LiScNiSn (F-43m)

LiScNiSn was derived from LiScNiSi (F-43m) by replacing Si by Sn.

VASP relaxed the cell in PBEsol, with PBE PAW potentials (Li_sv, Sc_sv, Ni, Sn_d), a 520 eV cutoff, Gaussian smearing of 0.02 eV. That geometry also served for the hybrid HSE06 (our DFT code). A copy was also relaxed with the machine-learned potential MACE-MPA-0+D3(BJ) and mBEEF (VASP).

Computing times, on virtual CPUs of a shared AMD EPYC server
Method | k-points | One run
PBEsol (VASP) | 9×9×9 | not given
mBEEF (VASP) | 9×9×9 | not given
HSE06 (our DFT code) | 4×4×4 | 21 s on 1 CPU
DD-RSH-CAM (our DFT code) | 5×5×5 | 37 s on 1 CPU
RPA@r2SCAN (VASP) | n/a | not given
MACE-MPA-0+D3(BJ) | n/a | under 1 s on 1 CPU
PBEsol+DMFT (w2dynamics) | 16×16×16 | not given
One run is the wall time to compute the 4-atom cell from scratch, at fixed geometry with those k-points, plus any analysis of its bands, orbitals and charges, which differs between methods. One run of DD-RSH-CAM (our DFT code) leaves out the run for its permittivity. Semilocal runs correct the energies, forces and stresses of HSE06 (our DFT code) for a coarse k-mesh, and a single run's time leaves them out. The RPA's time for a cell covers about twenty starts of its program, on the primitive cell and several k-meshes, which count as one run. DMFT's k-points and times are for primitive cells, which can have fewer atoms, and one run covers its bands and all the iterations of its loop.

The properties listed below are for a state with no moment on Ni. mBEEF is a meta-GGA that was fitted to molecules, solids and adsorption together. mBEEF typically makes a semiconductor's gap 0.5 eV too narrow. The HSE06 k-mesh is coarse, which can put its gap about 0.05 eV off.

Property | PBEsol | HSE06 | MACE-MPA-0+D3(BJ) | mBEEF
Band gap (eV) | 0.48 | 0.66 | n/a | 0.46
Formation energy (eV/atom) | −0.659 | n/a | −0.705 | −0.689
Volume per atom (Å³) | 15.23 | n/a | 15.03 | 15.43
Bulk modulus (GPa) | 101 | n/a | 109 | n/a
Harmonic-mean electron mass (m_e) | n/a | n/a | n/a | 1.010
Harmonic-mean hole mass (m_e) | 0.38 | 0.29 | n/a | 0.33
Shear modulus (GPa) | 71 | n/a | 77 | n/a
Debye temperature from elasticity (K) | 448 | n/a | 464 | n/a
Highest TO phonon at Γ (cm⁻¹) | 413 | n/a | 437 | n/a

In PBEsol the gap is indirect; the valence edge is mainly Sc d; the conduction edge is mainly Ni d and Sc d. Dynamical mean-field theory (PBEsol+DMFT in w2dynamics; U = 8.5 eV and J = 0.93 eV on Ni d) describes the paramagnet at 600 K. Such results depend on U and J, and a gap is typically 0.6 eV off. The paramagnet is an insulator, whose states are 27% Ni d just below the gap and 24% just above. It has a gap of about 0.4 eV and no large unscreened d moment.

At 0 K, PBEsol finds no imaginary vibration at the zone centre. The RPA's numerical error is about 5 meV per atom in a crystal with a clear gap and 15 in one without, or at times three times that, so it doesn't resolve smaller differences. Its formation energies count from magnetic elements whose own energies can be 0.1 to 0.2 eV per atom off. In RPA@r2SCAN (VASP), at the PBEsol geometry and so with some strain energy, this crystal's formation energy from the elements is −0.655 eV/atom.

The crystal is cubic (F-43m). Its primitive cell in JSON:
{"lattice_angstrom": [[-2.2082, -2.2082, 3.1228], [0.0, -4.4164, 0.0], [2.2082, -2.2082, 3.1228]], "species": ["Li", "Sn", "Sc", "Ni"], "fractional": [[0.0, 0.0, 0.0], [0.25, 0.25, 0.25], [0.75, 0.75, 0.75], [0.5, 0.5, 0.5]]}